Relaxed structures: Sc6ReO12

One point defect at a time was put into Sc6ReO12: O vacancy (4-fold site); He interstitial. The perfect cell has 38 atoms. Its lattice was held, and the atoms relaxed.

A neutral O vacancy (4-fold site) in Sc6ReO12 (R-3), 38-atom cell, spin-polarized, relaxed in HSE06:
37
Lattice="4.6177 2.666 -5.7938 -4.6177 2.666 -5.7938 0 5.3321 5.7938" pbc="T T T"
O 1.284 3.819 -8.215
O -1.818 5.157 -8.216
O 0.75 7.134 -8.115
O -0.718 3.611 -6.439
O 1.839 5.616 -6.277
O -1.157 6.919 -6.334
Sc 1.323 3.647 -6.007
Sc -2.119 5.07 -6.034
Sc 0.79 7.428 -5.927
Re -4.586 2.676 -5.763
O 3.697 4.031 -4.791
O -0.602 9.16 -4.793
O -2.849 2.815 -4.714
O 1.069 4.047 -3.935
O -1.669 5.074 -3.938
O 0.497 6.902 -3.894
Sc -3.3 6.316 -3.129
Sc 0.974 2.068 -3.046
Re -0.053 5.234 -2.969
Sc 2.262 7.409 -2.946
Sc -0.741 8.612 -2.761
Sc -2.58 3.062 -2.663
Sc 3.326 4.423 -2.665
O -0.62 3.465 -2.088
O 1.598 5.613 -1.921
O -0.977 6.559 -1.903
O 0.77 1.395 -1.078
O -3.515 6.712 -1.002
O 2.887 7.734 -0.92
Sc -1.441 7.059 -0.005
Sc 2.101 5.68 0.204
Sc -0.873 3.39 0.259
O 1.089 3.813 0.488
O -1.895 5.209 0.737
O 0.553 7.054 0.715
O 1.953 5.546 2.345
O -0.75 3.624 2.397

A neutral O vacancy (4-fold site) in Sc6ReO12 (R-3), 38-atom cell, spin-polarized, relaxed in PBEsol:
37
Lattice="4.6032 2.6577 -5.7773 -4.6032 2.6577 -5.7773 0 5.3153 5.7773" pbc="T T T"
O 1.274 3.808 -8.192
O -1.79 5.125 -8.187
O 0.744 7.103 -8.077
O -0.723 3.594 -6.411
O 1.849 5.594 -6.257
O -1.155 6.89 -6.31
Sc 1.296 3.634 -5.983
Sc -2.114 5.065 -6.017
Sc 0.784 7.395 -5.917
Re -4.565 2.671 -5.743
O 3.763 4.036 -4.752
O -0.606 9.127 -4.772
O -2.876 2.768 -4.706
O 1.176 4.027 -3.919
O -1.699 5.01 -3.945
O 0.481 6.875 -3.877
Sc 0.979 2.084 -3.055
Sc -3.243 6.283 -3.118
Re -0.047 5.208 -2.948
Sc 2.253 7.389 -2.943
Sc 3.289 4.414 -2.658
Sc -0.756 8.573 -2.744
Sc -2.559 3.058 -2.647
O -0.593 3.449 -2.082
O 1.609 5.617 -1.896
O -1.108 6.554 -1.943
O 0.761 1.401 -1.079
O -3.555 6.68 -1.006
O 2.914 7.745 -0.918
Sc -1.429 7.025 -0.025
Sc 2.096 5.66 0.212
Sc -0.863 3.394 0.28
O 1.092 3.818 0.482
O -1.9 5.196 0.74
O 0.549 7.037 0.683
O 1.92 5.549 2.328
O -0.737 3.62 2.39

A neutral O vacancy (4-fold site) in Sc6ReO12 (R-3), 38-atom cell, spin-polarized, relaxed in r2SCAN:
37
Lattice="4.6251 2.6703 -5.7967 -4.6251 2.6703 -5.7967 0 5.3406 5.7967" pbc="T T T"
O 1.289 3.831 -8.224
O -1.817 5.16 -8.226
O 0.746 7.141 -8.122
O -0.712 3.622 -6.438
O 1.838 5.628 -6.276
O -1.159 6.925 -6.335
Sc 1.331 3.656 -6.008
Sc -2.124 5.074 -6.036
Sc 0.788 7.442 -5.932
Re -4.595 2.679 -5.767
O 3.694 4.041 -4.794
O -0.6 9.165 -4.794
O -2.85 2.829 -4.722
O 1.083 4.049 -3.934
O -1.678 5.073 -3.94
O 0.495 6.915 -3.895
Sc -3.301 6.323 -3.132
Sc 0.973 2.069 -3.049
Re -0.052 5.24 -2.964
Sc 2.268 7.426 -2.951
Sc -0.74 8.623 -2.76
Sc -2.58 3.071 -2.668
Sc 3.323 4.429 -2.669
O -0.617 3.466 -2.08
O 1.602 5.624 -1.916
O -0.994 6.576 -1.906
O 0.768 1.403 -1.081
O -3.523 6.721 -1.008
O 2.887 7.737 -0.919
Sc -1.438 7.072 -0.001
Sc 2.109 5.692 0.205
Sc -0.874 3.397 0.256
O 1.091 3.821 0.485
O -1.898 5.22 0.739
O 0.554 7.062 0.71
O 1.954 5.555 2.349
O -0.747 3.633 2.4

A neutral He interstitial in Sc6ReO12 (R-3), 38-atom cell, spin-polarized, relaxed in HSE06:
{"group": "R3", "cell": {"a": 9.235, "c": 17.381}, "sites": [["He", "3a", 0, 0, 0.1461], ["O", "9b", 0.0215, 0.184, 0.5589], ["O", "9b", 0.0247, 0.2166, 0.302], ["O", "9b", 0.0249, 0.2192, 0.8022], ["O", "9b", 0.0284, 0.1887, 0.0574], ["O", "9b", 0.1328, 0.6906, 0.8661], ["O", "9b", 0.1402, 0.6904, 0.364], ["O", "9b", 0.1717, 0.6882, 0.1075], ["O", "9b", 0.1762, 0.6955, 0.6071], ["Re", "3a", 0, 0, 0.4995], ["Re", "3a", 0, 0, 0.9982], ["Sc", "9b", 0.0324, 0.2494, 0.6797], ["Sc", "9b", 0.0341, 0.2512, 0.1809], ["Sc", "9b", 0.1164, 0.7011, 0.9869], ["Sc", "9b", 0.1182, 0.6999, 0.4861]]}

A neutral He interstitial in Sc6ReO12 (R-3), 38-atom cell, spin-polarized, relaxed in PBEsol:
{"group": "R3", "cell": {"a": 9.206, "c": 17.332}, "sites": [["He", "3a", 0, 0, 0.1457], ["O", "9b", 0.0222, 0.1853, 0.5595], ["O", "9b", 0.0254, 0.2159, 0.3023], ["O", "9b", 0.0256, 0.2192, 0.8023], ["O", "9b", 0.0312, 0.1913, 0.0578], ["O", "9b", 0.1336, 0.6914, 0.8661], ["O", "9b", 0.1414, 0.691, 0.3638], ["O", "9b", 0.171, 0.689, 0.107], ["O", "9b", 0.1762, 0.6984, 0.6066], ["Re", "3a", 0, 0, 0.4996], ["Re", "3a", 0, 0, 0.998], ["Sc", "9b", 0.0329, 0.2509, 0.68], ["Sc", "9b", 0.0344, 0.2517, 0.1814], ["Sc", "9b", 0.1155, 0.702, 0.9866], ["Sc", "9b", 0.1179, 0.7004, 0.4855]]}

A neutral He interstitial in Sc6ReO12 (R-3), 38-atom cell, spin-polarized, relaxed in r2SCAN:
{"group": "R3", "cell": {"a": 9.25, "c": 17.39}, "sites": [["He", "3a", 0, 0, 0.1461], ["O", "9b", 0.0227, 0.1854, 0.5589], ["O", "9b", 0.0249, 0.2161, 0.3023], ["O", "9b", 0.0254, 0.2191, 0.8024], ["O", "9b", 0.0301, 0.1902, 0.0576], ["O", "9b", 0.1329, 0.6908, 0.8661], ["O", "9b", 0.1411, 0.6909, 0.3637], ["O", "9b", 0.1714, 0.6891, 0.1074], ["O", "9b", 0.1764, 0.6976, 0.6071], ["Re", "3a", 0, 0, 0.4995], ["Re", "3a", 0, 0, 0.9982], ["Sc", "9b", 0.033, 0.2502, 0.6796], ["Sc", "9b", 0.0343, 0.2513, 0.1809], ["Sc", "9b", 0.1161, 0.7015, 0.9869], ["Sc", "9b", 0.1184, 0.7007, 0.486]]}
